Relaxed structures: Pt3Ag

Superlattices of Pt3Ag and Pt3Au were built with (001) interfaces. Each has n planes of Ag and then n of Au, and n was varied. Each stands free: its atoms and lattice relaxed, so the two kinds of layer share one in-plane lattice. The two pure crystals are given unstrained, in the same structure.

Pt3Ag (Pm-3m), relaxed in r2SCAN (VASP):
{"group": "Pm-3m", "cell": {"a": 3.971}, "sites": [["Ag", "1a", 0, 0, 0], ["Pt", "3c", 0, 0.5, 0.5]]}

Pt3Ag (Pm-3m), relaxed in LAK (VASP):
{"group": "Pm-3m", "cell": {"a": 4.051}, "sites": [["Ag", "1a", 0, 0, 0], ["Pt", "3c", 0, 0.5, 0.5]]}

Pt3Ag (Pm-3m), relaxed in vdW-DF-cx (SIESTA):
{"group": "Pm-3m", "cell": {"a": 3.956}, "sites": [["Ag", "1a", 0, 0, 0], ["Pt", "3c", 0, 0.5, 0.5]]}

Pt6AgAu (P4/mmm), 1 + 1 superlattice, relaxed in PBEsol (VASP):
{"group": "P4/mmm", "cell": {"a": 3.951, "c": 7.874}, "sites": [["Ag", "1b", 0, 0, 0.5], ["Au", "1a", 0, 0, 0], ["Pt", "1c", 0.5, 0.5, 0], ["Pt", "1d", 0.5, 0.5, 0.5], ["Pt", "4i", 0, 0.5, 0.2516]]}

Pt6AgAu (P4/mmm), 1 + 1 superlattice, relaxed in LAK (VASP):
{"group": "P4/mmm", "cell": {"a": 4.066, "c": 8.074}, "sites": [["Ag", "1b", 0, 0, 0.5], ["Au", "1a", 0, 0, 0], ["Pt", "1c", 0.5, 0.5, 0], ["Pt", "1d", 0.5, 0.5, 0.5], ["Pt", "4i", 0, 0.5, 0.2513]]}

Pt6AgAu (P4/mmm), 1 + 1 superlattice, relaxed in vdW-DF-cx (SIESTA):
{"group": "P4/mmm", "cell": {"a": 3.974, "c": 7.9}, "sites": [["Ag", "1b", 0, 0, 0.5], ["Au", "1a", 0, 0, 0], ["Pt", "1c", 0.5, 0.5, 0], ["Pt", "1d", 0.5, 0.5, 0.5], ["Pt", "4i", 0, 0.5, 0.252]]}

Pt6AgAu (P4/mmm), 2 + 2 superlattice, relaxed in r2SCAN (VASP):
{"group": "P4/mmm", "cell": {"a": 3.977, "c": 15.923}, "sites": [["Ag", "2g", 0, 0, 0.3755], ["Au", "2g", 0, 0, 0.1254], ["Pt", "2e", 0, 0.5, 0.5], ["Pt", "2f", 0, 0.5, 0], ["Pt", "2h", 0.5, 0.5, 0.126], ["Pt", "2h", 0.5, 0.5, 0.3758], ["Pt", "4i", 0, 0.5, 0.2513]]}

Pt6AgAu (P4/mmm), 2 + 2 superlattice, relaxed in PBEsol (VASP):
{"group": "P4/mmm", "cell": {"a": 3.945, "c": 15.791}, "sites": [["Ag", "2g", 0, 0, 0.3757], ["Au", "2g", 0, 0, 0.1256], ["Pt", "2e", 0, 0.5, 0.5], ["Pt", "2f", 0, 0.5, 0], ["Pt", "2h", 0.5, 0.5, 0.126], ["Pt", "2h", 0.5, 0.5, 0.3758], ["Pt", "4i", 0, 0.5, 0.2514]]}

Pt6AgAu (P4/mmm), 3 + 3 superlattice, relaxed in r2SCAN (VASP):
{"group": "P4/mmm", "cell": {"a": 3.981, "c": 23.849}, "sites": [["Ag", "1b", 0, 0, 0.5], ["Ag", "2g", 0, 0, 0.3341], ["Au", "1a", 0, 0, 0], ["Au", "2g", 0, 0, 0.1674], ["Pt", "1c", 0.5, 0.5, 0], ["Pt", "1d", 0.5, 0.5, 0.5], ["Pt", "2h", 0.5, 0.5, 0.1676], ["Pt", "2h", 0.5, 0.5, 0.3343], ["Pt", "4i", 0, 0.5, 0.0837], ["Pt", "4i", 0, 0.5, 0.2512], ["Pt", "4i", 0, 0.5, 0.417]]}

Pt6AgAu (P4/mmm), 3 + 3 superlattice, relaxed in PBEsol (VASP):
{"group": "P4/mmm", "cell": {"a": 3.949, "c": 23.656}, "sites": [["Ag", "1b", 0, 0, 0.5], ["Ag", "2g", 0, 0, 0.3342], ["Au", "1a", 0, 0, 0], ["Au", "2g", 0, 0, 0.1675], ["Pt", "1c", 0.5, 0.5, 0], ["Pt", "1d", 0.5, 0.5, 0.5], ["Pt", "2h", 0.5, 0.5, 0.1677], ["Pt", "2h", 0.5, 0.5, 0.3344], ["Pt", "4i", 0, 0.5, 0.0838], ["Pt", "4i", 0, 0.5, 0.2514], ["Pt", "4i", 0, 0.5, 0.4171]]}

Pt3Au (Pm-3m), relaxed in r2SCAN (VASP):
{"group": "Pm-3m", "cell": {"a": 3.986}, "sites": [["Au", "1a", 0, 0, 0], ["Pt", "3c", 0, 0.5, 0.5]]}

Pt3Au (Pm-3m), relaxed in LAK (VASP):
{"group": "Pm-3m", "cell": {"a": 4.062}, "sites": [["Au", "1a", 0, 0, 0], ["Pt", "3c", 0, 0.5, 0.5]]}

Pt3Au (Pm-3m), relaxed in vdW-DF-cx (SIESTA):
{"group": "Pm-3m", "cell": {"a": 3.976}, "sites": [["Au", "1a", 0, 0, 0], ["Pt", "3c", 0, 0.5, 0.5]]}
